Relaxed structures: IrAl2O6

In IrAl2O6, one Al atom in 8 was replaced by Zn or Hg. All runs used one cell of 36 atoms, in which the atoms and the lattice relaxed.

IrAl2O6 (P42/mnm), relaxed in r2SCAN:
{"group": "P4_2/mnm", "cell": {"a": 4.399, "c": 8.8}, "sites": [["Al", "4e", 0, 0, 0.3326], ["Ir", "2a", 0, 0, 0], ["O", "4f", 0.1967, 0.8033, 0.5], ["O", "8j", 0.1988, 0.8012, 0.1704]]}

IrAl2O6 (P42/mnm), relaxed in PBEsol:
{"group": "P4_2/mnm", "cell": {"a": 4.401, "c": 8.814}, "sites": [["Al", "4e", 0, 0, 0.3329], ["Ir", "2a", 0, 0, 0], ["O", "4f", 0.1968, 0.8032, 0.5], ["O", "8j", 0.1983, 0.8017, 0.1699]]}

IrAl2O6 (P42/mnm), relaxed in r2SCAN+SOC:
{"group": "P4_2/mnm", "cell": {"a": 4.404, "c": 8.786}, "sites": [["Al", "4e", 0, 0, 0.3331], ["Ir", "2a", 0, 0, 0], ["O", "4f", 0.1963, 0.8037, 0.5], ["O", "8j", 0.1984, 0.8016, 0.1703]]}

IrAl2O6 (P42/mnm), relaxed in HSE06:
{"group": "P4_2/mnm", "cell": {"a": 4.38, "c": 8.802}, "sites": [["Al", "4e", 0, 0, 0.3314], ["Ir", "2a", 0, 0, 0], ["O", "4f", 0.1992, 0.8008, 0.5], ["O", "8j", 0.1985, 0.8015, 0.1688]]}

IrAl2O6 (P42/mnm), relaxed in HISS:
{"group": "P4_2/mnm", "cell": {"a": 4.355, "c": 8.775}, "sites": [["Al", "4e", 0, 0, 0.3309], ["Ir", "2a", 0, 0, 0], ["O", "4f", 0.2006, 0.7994, 0.5], ["O", "8j", 0.1986, 0.8014, 0.1681]]}

Zn substituting for Al in IrAl2O6 (P42/mnm), 1 in 8, relaxed in r2SCAN:
36
Lattice="-4.4202 4.4202 0 -4.4097 -4.4097 0 4.4149 -0.0052 8.857" pbc="T T T"
Ir -4.415 0.005 0.006
O -0.909 0.909 1.371
O -3.511 3.511 1.371
Al -2.205 -2.205 1.452
O -3.539 -0.871 1.511
O -5.291 0.881 1.511
Al -2.21 2.21 1.472
O -3.045 -3.045 2.922
O -1.364 -1.364 2.922
O -5.753 -1.333 2.93
Al -4.415 0.005 2.949
O -3.077 1.343 2.93
Zn 0 0 2.955
Ir -2.205 -2.205 4.425
O -3.547 -0.863 4.43
O -5.283 0.874 4.43
Ir -2.21 2.21 4.449
O 0.913 -0.913 4.548
O -0.913 0.913 4.548
O -1.331 -1.331 5.936
Al -4.415 0.005 5.903
O 1.331 1.331 5.936
Al 0 0 5.956
O -3.092 1.328 5.96
O -1.328 3.092 5.96
O -0.878 -3.531 7.348
O -3.531 -0.878 7.348
Al -2.205 -2.205 7.369
O 0.877 -0.877 7.363
O -0.877 0.877 7.363
Al -2.21 2.21 7.37
O -1.33 -1.33 8.847
Ir -4.415 0.005 8.823
O -3.074 1.346 8.838
O 1.33 1.33 8.847
O -1.346 3.074 8.838

Zn substituting for Al in IrAl2O6 (P42/mnm), 1 in 8, relaxed in PBEsol:
36
Lattice="-4.4264 4.4264 0 -4.4109 -4.4109 0 4.4187 -0.0078 8.8606" pbc="T T T"
Ir -4.419 0.008 0.007
Al -2.205 -2.205 1.448
O -0.907 0.907 1.365
O -3.52 3.52 1.365
O -3.544 -0.867 1.508
O -5.294 0.883 1.508
Al -2.213 2.213 1.473
O -3.047 -3.047 2.925
O -1.364 -1.364 2.925
O -5.759 -1.332 2.935
O -3.079 1.348 2.935
Al -4.419 0.008 2.954
Zn 0 0 2.963
Ir -2.205 -2.205 4.427
O -3.549 -0.862 4.431
O -5.288 0.877 4.431
O 0.912 -0.912 4.547
O -0.912 0.912 4.547
Ir -2.213 2.213 4.452
O -1.334 -1.334 5.934
Al -4.419 0.008 5.902
O 1.334 1.334 5.934
Al 0 0 5.953
O -3.094 1.333 5.961
O -1.333 3.094 5.961
O -0.874 -3.536 7.356
Al -2.205 -2.205 7.377
O -3.536 -0.874 7.356
O 0.876 -0.876 7.371
O -0.876 0.876 7.371
Al -2.213 2.213 7.376
Ir -4.419 0.008 8.827
O -3.077 1.35 8.842
O -1.35 3.077 8.842
O -1.332 -1.332 8.852
O 1.332 1.332 8.852

Zn substituting for Al in IrAl2O6 (P42/mnm), 1 in 8, relaxed in r2SCAN+SOC:
36
Lattice="-4.4263 4.4263 0 -4.4164 -4.4164 0 4.4213 -0.0049 8.8391" pbc="T T T"
Ir -4.421 0.005 0.007
Al -2.208 -2.208 1.444
O -0.909 0.909 1.367
O -3.518 3.518 1.367
O -3.546 -0.87 1.508
O -5.296 0.88 1.508
Al -2.213 2.213 1.467
O -3.05 -3.05 2.916
O -1.367 -1.367 2.916
O -5.763 -1.337 2.924
O -3.08 1.347 2.924
Al -4.421 0.005 2.95
Zn 0 0 2.953
Ir -2.208 -2.208 4.415
O -3.554 -0.862 4.421
O -5.288 0.872 4.421
Ir -2.213 2.213 4.441
O 0.913 -0.913 4.539
O -0.913 0.913 4.539
O -1.333 -1.333 5.921
Al -4.421 0.005 5.887
Al 0 0 5.94
O -3.094 1.333 5.949
O 1.333 1.333 5.921
O -1.333 3.094 5.949
O -0.878 -3.539 7.332
O -3.539 -0.878 7.332
O 0.876 -0.876 7.35
O -0.876 0.876 7.35
Al -2.208 -2.208 7.356
Al -2.213 2.213 7.362
O -1.334 -1.334 8.828
Ir -4.421 0.005 8.807
O 1.334 1.334 8.828
O -3.076 1.351 8.822
O -1.351 3.076 8.822

Zn substituting for Al in IrAl2O6 (P42/mnm), 1 in 8, relaxed in HSE06:
36
Lattice="-4.3984 4.3984 0 -4.4038 -4.4038 0 4.4011 0.0027 8.8682" pbc="T T T"
Ir -4.401 -0.003 0.005
O -0.904 0.904 1.366
O -3.494 3.494 1.366
Al -2.202 -2.202 1.464
O -3.527 -0.877 1.509
O -5.275 0.871 1.509
Al -2.199 2.199 1.47
Al -4.401 -0.003 2.938
Zn 0 0 2.936
O -3.03 -3.03 2.952
O -1.374 -1.374 2.952
O -5.744 -1.345 2.96
O -3.058 1.34 2.96
Ir -2.202 -2.202 4.424
O -3.527 -0.876 4.437
O -5.275 0.871 4.437
Ir -2.199 2.199 4.461
O 0.924 -0.924 4.561
O -0.924 0.924 4.561
O -1.333 -1.333 5.922
Al -4.401 -0.003 5.92
O 1.333 1.333 5.922
Al 0 0 5.986
O -3.075 1.324 5.951
O -1.324 3.075 5.951
O -0.88 -3.524 7.359
Al -2.202 -2.202 7.366
O -3.524 -0.88 7.359
O 0.874 -0.874 7.378
O -0.874 0.874 7.378
Al -2.199 2.199 7.374
Ir -4.401 -0.003 8.829
O -3.077 1.321 8.845
O -1.321 3.077 8.845
O -1.314 -1.314 8.855
O 1.314 1.314 8.855

Hg substituting for Al in IrAl2O6 (P42/mnm), 1 in 8, relaxed in r2SCAN:
36
Lattice="-4.4523 4.4523 0 -4.4239 -4.4239 0 4.4381 -0.0142 8.9749" pbc="T T T"
Ir -4.438 0.014 0.02
O -0.94 0.94 1.226
O -3.512 3.512 1.226
Al -2.212 -2.212 1.412
O -3.558 -0.866 1.526
O -5.318 0.894 1.526
Al -2.226 2.226 1.5
O -3.018 -3.018 2.946
O -1.406 -1.406 2.946
O -5.79 -1.338 2.983
Al -4.438 0.014 2.989
Hg 0 0 2.997
O -3.086 1.366 2.983
Ir -2.212 -2.212 4.532
O -3.565 -0.859 4.487
O -5.311 0.887 4.487
Ir -2.226 2.226 4.553
O 0.939 -0.939 4.741
O -0.939 0.939 4.741
O -1.341 -1.341 6.036
Al -4.438 0.014 5.954
O 1.341 1.341 6.036
Al 0 0 6.114
O -3.115 1.337 6.066
O -1.337 3.115 6.066
O -0.877 -3.547 7.412
O -3.547 -0.877 7.412
Al -2.212 -2.212 7.483
O 0.88 -0.88 7.491
O -0.88 0.88 7.491
Al -2.226 2.226 7.469
Ir -4.438 0.014 8.86
O -3.087 1.365 8.93
O -1.365 3.087 8.93
O -1.336 -1.336 8.963
O 1.336 1.336 8.963

Hg substituting for Al in IrAl2O6 (P42/mnm), 1 in 8, relaxed in PBEsol:
36
Lattice="-4.4551 4.4551 0 -4.4245 -4.4245 0 4.4398 -0.0153 8.982" pbc="T T T"
Ir -4.44 0.015 0.021
O -0.937 0.937 1.225
O -3.518 3.518 1.225
Al -2.212 -2.212 1.41
O -3.561 -0.864 1.525
O -5.319 0.894 1.525
Al -2.228 2.228 1.502
O -3.016 -3.016 2.954
O -1.408 -1.408 2.954
O -5.794 -1.339 2.992
Al -4.44 0.015 2.994
Hg 0 0 3.002
O -3.085 1.37 2.992
Ir -2.212 -2.212 4.533
O -3.565 -0.859 4.49
O -5.314 0.89 4.49
Ir -2.228 2.228 4.556
O 0.938 -0.938 4.741
O -0.938 0.938 4.741
O -1.343 -1.343 6.035
Al -4.44 0.015 5.955
O 1.343 1.343 6.035
Al 0 0 6.114
O -3.115 1.34 6.068
O -1.34 3.115 6.068
O -0.874 -3.55 7.42
O -3.55 -0.874 7.42
Al -2.212 -2.212 7.493
O 0.879 -0.879 7.501
O -0.879 0.879 7.501
Al -2.228 2.228 7.475
Ir -4.44 0.015 8.867
O -3.089 1.366 8.935
O -1.366 3.089 8.935
O -1.337 -1.337 8.974
O 1.337 1.337 8.974

Hg substituting for Al in IrAl2O6 (P42/mnm), 1 in 8, relaxed in r2SCAN+SOC:
36
Lattice="-4.4542 4.4542 0 -4.4258 -4.4258 0 4.44 -0.0142 8.9691" pbc="T T T"
Ir -4.44 0.014 0.022
O -0.938 0.938 1.235
O -3.516 3.516 1.235
Al -2.213 -2.213 1.409
O -3.561 -0.865 1.524
O -5.319 0.893 1.524
Al -2.227 2.227 1.496
O -3.021 -3.021 2.943
O -1.405 -1.405 2.943
O -5.794 -1.339 2.98
Al -4.44 0.014 2.992
Hg 0 0 2.994
O -3.086 1.368 2.98
Ir -2.213 -2.213 4.531
O -3.568 -0.858 4.484
O -5.312 0.887 4.484
Ir -2.227 2.227 4.547
O 0.937 -0.937 4.732
O -0.937 0.937 4.732
Al -4.44 0.014 5.947
O -1.341 -1.341 6.032
O 1.341 1.341 6.032
Al 0 0 6.109
O -3.114 1.34 6.059
O -1.34 3.114 6.059
O -0.875 -3.551 7.406
O -3.551 -0.875 7.406
Al -2.213 -2.213 7.48
O 0.88 -0.88 7.487
O -0.88 0.88 7.487
Al -2.227 2.227 7.467
Ir -4.44 0.014 8.854
O -3.088 1.367 8.926
O -1.367 3.088 8.926
O -1.338 -1.338 8.958
O 1.338 1.338 8.958

Hg substituting for Al in IrAl2O6 (P42/mnm), 1 in 8, relaxed in HSE06:
36
Lattice="-4.4333 4.4333 0 -4.3965 -4.3965 0 4.4149 -0.0184 8.9903" pbc="T T T"
Ir -4.415 0.018 0.022
O -0.939 0.939 1.24
O -3.494 3.494 1.24
Al -2.198 -2.198 1.422
O -3.549 -0.847 1.507
O -5.28 0.884 1.507
Al -2.217 2.217 1.526
O -3.009 -3.009 2.937
O -1.388 -1.388 2.937
O -5.759 -1.325 3.007
Al -4.415 0.018 3.004
Hg 0 0 2.983
O -3.071 1.362 3.007
Ir -2.198 -2.198 4.535
O -3.534 -0.863 4.5
O -5.296 0.899 4.5
Ir -2.217 2.217 4.563
O 0.949 -0.949 4.727
O -0.949 0.949 4.727
O -1.319 -1.319 6.036
Al -4.415 0.018 5.988
O 1.319 1.319 6.036
Al 0 0 6.133
O -3.093 1.341 6.065
O -1.341 3.093 6.065
O -0.872 -3.525 7.441
O -3.525 -0.872 7.441
Al -2.198 -2.198 7.451
O 0.87 -0.87 7.526
O -0.87 0.87 7.526
Al -2.217 2.217 7.48
Ir -4.415 0.018 8.882
O -3.08 1.353 8.943
O -1.353 3.08 8.943
O -1.309 -1.309 8.978
O 1.309 1.309 8.978

Hg substituting for Al in IrAl2O6 (P42/mnm), 1 in 8, relaxed in HISS:
36
Lattice="-4.405 4.405 0 -4.3691 -4.3691 0 4.387 -0.0179 8.9647" pbc="T T T"
Ir -4.387 0.018 0.026
O -0.939 0.939 1.26
O -3.466 3.466 1.26
Al -2.185 -2.185 1.409
O -3.534 -0.835 1.491
O -5.24 0.871 1.491
Al -2.202 2.202 1.548
O -2.999 -2.999 2.917
O -1.371 -1.371 2.917
O -5.718 -1.313 3.006
Al -4.387 0.018 3.013
Hg 0 0 2.961
O -3.056 1.349 3.006
Ir -2.185 -2.185 4.516
O -3.507 -0.862 4.489
O -5.267 0.898 4.489
Ir -2.202 2.202 4.551
O 0.946 -0.946 4.696
O -0.946 0.946 4.696
O -1.304 -1.304 6.009
Al -4.387 0.018 5.991
O -3.069 1.336 6.043
O 1.304 1.304 6.009
O -1.336 3.069 6.043
Al 0 0 6.11
O -0.873 -3.496 7.424
Al -2.185 -2.185 7.397
O -3.496 -0.873 7.424
O 0.857 -0.857 7.519
O -0.857 0.857 7.519
Al -2.202 2.202 7.462
Ir -4.387 0.018 8.861
O -3.062 1.343 8.918
O -1.343 3.062 8.918
O -1.285 -1.285 8.951
O 1.285 1.285 8.951
